Relaxed structures: GaAlSb2

The amount of Cd in GaAlSb2 was varied, by putting it in place of one Ga atom in cells of 32 and 16 atoms. In each cell the atoms and the lattice relaxed.

Cd substituting for Ga in GaAlSb2 (P-4m2), 12.5% Cd, relaxed in PBE (VASP):
{"group": "I-42m", "cell": {"a": 12.483, "c": 12.479}, "sites": [["Al", "16j", 0.0018, 0.2513, 0.7488], ["Cd", "2a", 0, 0, 0], ["Ga", "2b", 0, 0, 0.5], ["Ga", "4c", 0, 0.5, 0], ["Ga", "8i", 0.2488, 0.2488, 0.4981], ["Sb", "8i", 0.1237, 0.1237, 0.3743], ["Sb", "8i", 0.1295, 0.1295, 0.8706], ["Sb", "16j", 0.1238, 0.3742, 0.1236]]}

Cd substituting for Ga in GaAlSb2 (P-4m2), 25% Cd, relaxed in PBE (VASP):
{"group": "I-4m2", "cell": {"a": 8.86, "c": 12.514}, "sites": [["Al", "8h", 0.2488, 0.2512, 0.25], ["Cd", "2a", 0, 0, 0], ["Ga", "2b", 0, 0, 0.5], ["Ga", "4f", 0, 0.5, 0.0021], ["Sb", "8i", 0, 0.2506, 0.6247], ["Sb", "8i", 0, 0.2557, 0.128]]}
